Relaxed structures: B3Al2As5

Films of B3Al2As5 with (100) faces were cut to different thicknesses. Each has the bulk's composition, and bare surfaces. Indices refer to the conventional cell of the ordered crystal (C2). On the cubic axes of the simpler crystal in which Al and B aren't told apart, (100) is of the type {310}. The in-plane lattice was held at the bulk's, and all atoms relaxed.

B3Al2As5 (C2), relaxed in r2SCAN (VASP):
{"group": "C2", "cell": {"a": 11.338, "b": 5.174, "c": 8.055, "beta": 133.77}, "sites": [["Al", "4c", 0.1975, 0, 0.6032], ["As", "2b", 0, 0.6827, 0.5], ["As", "4c", 0.0704, 0.2529, 0.2626], ["As", "4c", 0.1891, 0.778, 0.0723], ["B", "2a", 0, 0.0064, 0], ["B", "4c", 0.1103, 0.4996, 0.8161]]}

The (100) surface of B3Al2As5 (C2), 4.1 Å film, relaxed in r2SCAN (VASP):
10
Lattice="5.1741 0 0 0 8.0547 0 0 0 16.2461" pbc="T T F"
As 1.132 5.134 6.637
As 3.783 3.042 7.199
Al 2.741 6.739 7.561
B 4.85 6.023 7.741
B 2.018 3.915 8.123
As 0.137 7.942 8.123
B 4.85 1.808 8.505
Al 2.741 1.092 8.685
As 3.783 4.788 9.047
As 1.132 2.696 9.609

The (100) surface of B3Al2As5 (C2), 4.1 Å film, relaxed in PBE (GPAW):
10
Lattice="5.2102 0 0 0 8.1008 0 0 0 16.2461" pbc="T T F"
As 1.073 5.123 6.632
As 3.804 3.069 7.203
Al 2.774 6.77 7.408
B 4.848 6.118 7.736
B 2.01 3.937 8.123
As 0.349 7.988 8.123
B 4.848 1.757 8.51
Al 2.774 1.105 8.838
As 3.804 4.806 9.044
As 1.073 2.752 9.614

The (100) surface of B3Al2As5 (C2), 8.2 Å film, relaxed in r2SCAN (VASP):
20
Lattice="5.1741 0 0 0 8.0547 0 0 0 20.3677" pbc="T T F"
Al 1.856 7.595 6.324
As 4.261 3.425 6.827
As 1.018 5.168 7.427
B 5.075 1.813 7.803
As 4.234 7.938 7.937
B 2.638 3.992 8.191
As 1.584 2.295 8.807
B 0.017 6.23 8.96
Al 2.752 0.45 9.796
As 3.729 4.91 9.754
Al 0.165 3.241 10.572
As 1.142 6.836 10.614
B 2.604 5.516 11.407
As 4.171 1.396 11.561
B 0.051 7.753 12.176
As 1.647 3.808 12.43
B 2.487 1.877 12.564
As 3.605 6.577 12.941
As 1.674 0.266 13.54
Al 4.443 4.151 14.043

The (100) surface of B3Al2As5 (C2), 8.2 Å film, relaxed in PBE (GPAW):
20
Lattice="5.2102 0 0 0 8.1008 0 0 0 20.3677" pbc="T T F"
Al 1.768 7.724 6.438
As 4.295 3.443 6.813
As 1.026 5.197 7.403
B 5.122 1.831 7.809
As 4.283 7.986 7.925
B 2.666 4.024 8.17
As 1.625 2.308 8.785
B 0.029 6.265 8.954
As 3.754 4.95 9.74
Al 2.785 0.442 9.818
Al 0.18 3.27 10.55
As 1.149 6.862 10.628
B 2.634 5.547 11.414
As 4.23 1.403 11.582
B 0.061 7.788 12.198
As 1.678 3.826 12.443
B 2.517 1.881 12.559
As 3.631 6.615 12.965
As 1.69 0.269 13.555
Al 4.373 4.089 13.93

The (100) surface of B3Al2As5 (C2), 12.4 Å film, relaxed in r2SCAN (VASP):
30
Lattice="5.1741 0 0 0 8.0547 0 0 0 24.4892" pbc="T T F"
Al 1.779 7.544 6.282
As 4.227 3.458 6.849
As 0.992 5.191 7.489
B 5.034 1.835 7.817
As 4.254 7.931 7.921
B 2.602 4.012 8.214
As 1.551 2.291 8.788
B 0.018 6.249 9.052
Al 2.741 0.453 9.731
As 3.719 4.894 9.771
Al 0.047 3.107 10.576
As 1.197 6.913 10.69
B 2.616 5.503 11.43
As 3.946 1.314 11.613
As 1.655 3.803 12.245
B 0.04 7.83 12.245
As 3.946 6.292 12.876
B 2.616 2.102 13.059
As 1.197 0.692 13.799
Al 0.047 4.498 13.913
As 3.719 2.712 14.719
Al 2.741 7.153 14.758
B 0.018 1.357 15.437
As 1.551 5.314 15.701
B 2.602 3.594 16.275
As 4.254 7.729 16.568
B 5.034 5.771 16.672
As 0.992 2.415 17
As 4.227 4.148 17.64
Al 1.779 0.062 18.208

The (100) surface of B3Al2As5 (C2), 12.4 Å film, relaxed in PBE (GPAW):
30
Lattice="5.2102 0 0 0 8.1008 0 0 0 24.4892" pbc="T T F"
Al 1.699 7.671 6.353
As 4.255 3.487 6.831
As 0.992 5.228 7.46
B 5.073 1.869 7.824
As 4.315 7.983 7.88
B 2.623 4.055 8.187
As 1.589 2.314 8.754
B 0.026 6.292 9.04
Al 2.775 0.443 9.709
As 3.743 4.939 9.752
Al 0.047 3.13 10.551
As 1.206 6.949 10.688
B 2.637 5.538 11.43
As 3.98 1.32 11.614
As 1.675 3.825 12.245
B 0.046 7.875 12.245
As 3.98 6.329 12.876
B 2.637 2.111 13.06
As 1.206 0.7 13.801
Al 0.047 4.519 13.938
As 3.743 2.71 14.737
Al 2.775 7.206 14.78
B 0.026 1.357 15.449
As 1.589 5.335 15.736
B 2.623 3.594 16.302
As 4.315 7.767 16.609
B 5.073 5.78 16.665
As 0.992 2.421 17.03
As 4.255 4.162 17.658
Al 1.699 8.079 18.136

The (100) surface of B3Al2As5 (C2), 16.5 Å film, relaxed in r2SCAN (VASP):
40
Lattice="5.1741 0 0 0 8.0547 0 0 0 28.6108" pbc="T T F"
Al 1.802 7.562 6.307
As 4.214 3.445 6.847
As 0.983 5.19 7.485
B 5.018 1.825 7.822
As 4.22 7.933 7.963
B 2.59 4.003 8.211
As 1.531 2.289 8.796
B 0.002 6.244 9.049
Al 2.714 0.468 9.779
As 3.709 4.884 9.763
Al 0.044 3.106 10.595
As 1.17 6.903 10.696
B 2.603 5.492 11.412
As 3.933 1.333 11.661
As 1.668 3.79 12.259
B 0.014 7.836 12.258
As 3.903 6.283 12.858
B 2.633 2.111 13.147
As 1.196 0.67 13.81
Al 0.032 4.513 13.862
Al 2.619 7.007 14.749
As 3.783 2.796 14.8
B 0.046 1.355 15.464
As 1.316 5.238 15.753
B 2.601 3.685 16.352
As 4.255 7.73 16.352
As 1.346 2.133 16.95
B 0.016 6.028 17.199
As 3.757 4.618 17.914
Al 2.631 0.36 18.016
Al 0.127 2.998 18.832
As 1.122 6.636 18.848
B 2.589 5.276 19.562
As 4.119 1.177 19.814
B 0.003 7.518 20.4
As 1.633 3.588 20.648
B 2.431 1.641 20.789
As 3.57 6.33 21.126
As 1.627 0.021 21.764
Al 4.389 3.958 22.304

The (100) surface of B3Al2As5 (C2), 16.5 Å film, relaxed in PBE (GPAW):
40
Lattice="5.2102 0 0 0 8.1008 0 0 0 28.6108" pbc="T T F"
Al 1.707 7.7 6.367
As 4.243 3.479 6.811
As 0.983 5.233 7.438
B 5.056 1.862 7.811
As 4.277 7.99 7.908
B 2.611 4.051 8.166
As 1.569 2.316 8.745
B 0.009 6.293 9.02
Al 2.747 0.466 9.746
As 3.734 4.935 9.726
Al 0.043 3.132 10.553
As 1.176 6.943 10.68
B 2.625 5.532 11.393
As 3.966 1.344 11.65
As 1.696 3.812 12.236
B 0.019 7.885 12.248
As 3.932 6.327 12.844
B 2.655 2.123 13.14
As 1.204 0.681 13.806
Al 0.035 4.535 13.849
As 3.809 2.805 14.805
Al 2.64 7.052 14.762
B 0.05 1.363 15.471
As 1.327 5.26 15.767
B 2.625 3.701 16.363
As 4.301 7.774 16.375
As 1.361 2.142 16.961
B 0.02 6.054 17.218
As 3.781 4.644 17.93
Al 2.648 0.354 18.058
Al 0.142 3.02 18.865
As 1.129 6.652 18.884
B 2.614 5.294 19.59
As 4.174 1.17 19.866
B 0.006 7.536 20.444
As 1.672 3.596 20.703
B 2.451 1.624 20.8
As 3.588 6.354 21.173
As 1.638 0.007 21.8
Al 4.312 3.887 22.244
